LiCuHgSnTe4 (I-4)

This crystal was built from AgCuHgSnTe4 (I-4) by replacing Ag by Li.

Method
VASP relaxed the cell in r2SCAN, with PBE PAW potentials (Li_sv, Cu, Sn_d, Te, Hg), a 520 eV cutoff, Gaussian smearing of 0.1 eV. A copy was also relaxed with PBEsol (GPAW) and the machine-learned potential SevenNet-0.

Computing times, on virtual CPUs of a shared AMD EPYC server
Method | k-points | One run
r2SCAN (VASP) | 8×8×8 | not given
PBEsol (GPAW) | 8×8×8 | 2.9 min on 8 CPUs
SevenNet-0 | n/a | under 1 s on 1 CPU
One run is the wall time to compute the 8-atom cell from scratch, at fixed geometry with those k-points, plus any analysis of its bands, orbitals and charges, which differs between methods.

Spin-orbit coupling is left out of the properties listed below, though the crystal holds Hg and Te.

Structure
data_LiCuHgSnTe4
_symmetry_space_group_name_H-M 'I-4'
_symmetry_Int_Tables_number 82
_cell_length_a 6.384
_cell_length_b 6.384
_cell_length_c 12.398
_cell_angle_alpha 90
_cell_angle_beta 90
_cell_angle_gamma 90
loop_
_atom_site_label
_atom_site_fract_x
_atom_site_fract_y
_atom_site_fract_z
Cu1 0 0 0.5
Li1 0 0 0
Sn1 0 0.5 0.25
Te1 0.2347 0.2442 0.3877
Hg1 0.5 0 0.25

Li has 4 Te at 2.73 Å; Cu has 4 Te at 2.57 Å; Sn has 4 Te at 2.80 Å.

Properties
Property | Method and value
Band gap (eV) | r2SCAN gives 0.28, PBEsol gives 0.03
Formation energy (eV/atom) | r2SCAN gives −0.390, PBEsol gives −0.288, SevenNet-0 gives −0.350
Volume per atom (Å³) | r2SCAN gives 31.58, PBEsol gives 30.70, SevenNet-0 gives 32.29
Bulk modulus (GPa) | SevenNet-0 gives 31

The r2SCAN gap is so narrow that the bands may be crossed or inverted.

Stability
At 0 K, SevenNet-0 finds no imaginary vibration in a supercell of 64 atoms.